Relaxed structures: SiO2

Shear strain was applied to SiO2 between [010] and [001]. The strain is the decrease of the right angle between them, in hundredths of a radian. Only the atoms relaxed in the strained cells.

SiO2 (C2/c), relaxed in r2SCAN (VASP):
{"group": "C2/c", "cell": {"a": 13.807, "b": 4.858, "c": 8.723, "beta": 128.91}, "sites": [["O", "8f", 0.0648, 0.2243, 0.6874], ["O", "8f", 0.1051, 0.1623, 0.432], ["O", "8f", 0.2112, 0.4295, 0.1868], ["Si", "4e", 0, 0.0309, 0.75], ["Si", "8f", 0.1666, 0.2543, 0.6537]]}

SiO2 (C2/c), +1.5% shear strain between [010] and [001], relaxed in r2SCAN (VASP):
{"group": "P-1", "cell": {"a": 4.858, "b": 7.297, "c": 7.327, "alpha": 94.55, "beta": 108.82, "gamma": 108.9}, "sites": [["O", "2i", 0.0103, 0.2787, 0.0721], ["O", "2i", 0.0897, 0.7313, 0.3083], ["O", "2i", 0.17, 0.2224, 0.4362], ["O", "2i", 0.3442, 0.0551, 0.186], ["O", "2i", 0.3997, 0.5606, 0.689], ["O", "2i", 0.4579, 0.2401, 0.8181], ["Si", "2i", 0.2369, 0.3237, 0.6576], ["Si", "2i", 0.2386, 0.8176, 0.1499], ["Si", "2i", 0.281, 0.249, 0.2512]]}

SiO2 (C2/c), +1.5% shear strain between [010] and [001], relaxed in PBEsol (VASP):
{"group": "P-1", "cell": {"a": 4.928, "b": 7.351, "c": 7.396, "alpha": 94.43, "beta": 108.92, "gamma": 109.05}, "sites": [["O", "2i", 0.0091, 0.2775, 0.0725], ["O", "2i", 0.0758, 0.7316, 0.305], ["O", "2i", 0.1703, 0.2238, 0.436], ["O", "2i", 0.3408, 0.0554, 0.1871], ["O", "2i", 0.4045, 0.5611, 0.6906], ["O", "2i", 0.4689, 0.2404, 0.8149], ["Si", "2i", 0.2306, 0.8179, 0.1506], ["Si", "2i", 0.246, 0.3241, 0.6586], ["Si", "2i", 0.2784, 0.249, 0.2512]]}

SiO2 (C2/c), +3% shear strain between [010] and [001], relaxed in r2SCAN (VASP):
{"group": "P-1", "cell": {"a": 4.858, "b": 7.276, "c": 7.306, "alpha": 94.92, "beta": 108.33, "gamma": 108.42}, "sites": [["O", "2i", 0.0099, 0.2792, 0.0762], ["O", "2i", 0.0845, 0.7272, 0.3035], ["O", "2i", 0.1754, 0.2229, 0.4402], ["O", "2i", 0.3417, 0.0524, 0.1844], ["O", "2i", 0.401, 0.5633, 0.6904], ["O", "2i", 0.4622, 0.2447, 0.8229], ["Si", "2i", 0.2355, 0.8146, 0.146], ["Si", "2i", 0.2409, 0.3267, 0.6615], ["Si", "2i", 0.2813, 0.2481, 0.2523]]}

SiO2 (C2/c), +3% shear strain between [010] and [001], relaxed in PBEsol (VASP):
{"group": "P-1", "cell": {"a": 4.929, "b": 7.329, "c": 7.374, "alpha": 94.79, "beta": 108.43, "gamma": 108.57}, "sites": [["O", "2i", 0.0087, 0.2782, 0.0765], ["O", "2i", 0.0709, 0.7279, 0.3005], ["O", "2i", 0.1762, 0.2247, 0.44], ["O", "2i", 0.338, 0.0528, 0.1854], ["O", "2i", 0.4056, 0.5638, 0.6926], ["O", "2i", 0.473, 0.2446, 0.8195], ["Si", "2i", 0.2277, 0.8151, 0.1469], ["Si", "2i", 0.2499, 0.327, 0.6624], ["Si", "2i", 0.2787, 0.2483, 0.2521]]}

SiO2 (C2/c), +4.5% shear strain between [010] and [001], relaxed in r2SCAN (VASP):
{"group": "P-1", "cell": {"a": 4.859, "b": 7.255, "c": 7.284, "alpha": 95.29, "beta": 107.84, "gamma": 107.94}, "sites": [["O", "2i", 0.0097, 0.2795, 0.0803], ["O", "2i", 0.0791, 0.7232, 0.2987], ["O", "2i", 0.1811, 0.2234, 0.4444], ["O", "2i", 0.3392, 0.0497, 0.183], ["O", "2i", 0.4024, 0.566, 0.6919], ["O", "2i", 0.4668, 0.2494, 0.8279], ["Si", "2i", 0.2324, 0.8116, 0.1421], ["Si", "2i", 0.2452, 0.3298, 0.6654], ["Si", "2i", 0.2816, 0.2471, 0.2535]]}

SiO2 (C2/c), +4.5% shear strain between [010] and [001], relaxed in PBEsol (VASP):
{"group": "P-1", "cell": {"a": 4.93, "b": 7.307, "c": 7.353, "alpha": 95.16, "beta": 107.94, "gamma": 108.09}, "sites": [["O", "2i", 0.0081, 0.2785, 0.0808], ["O", "2i", 0.0654, 0.7236, 0.2953], ["O", "2i", 0.182, 0.2253, 0.4444], ["O", "2i", 0.3352, 0.05, 0.184], ["O", "2i", 0.4072, 0.5666, 0.6942], ["O", "2i", 0.4774, 0.2492, 0.8246], ["Si", "2i", 0.2246, 0.8121, 0.1429], ["Si", "2i", 0.2542, 0.3301, 0.6664], ["Si", "2i", 0.2789, 0.2473, 0.2534]]}
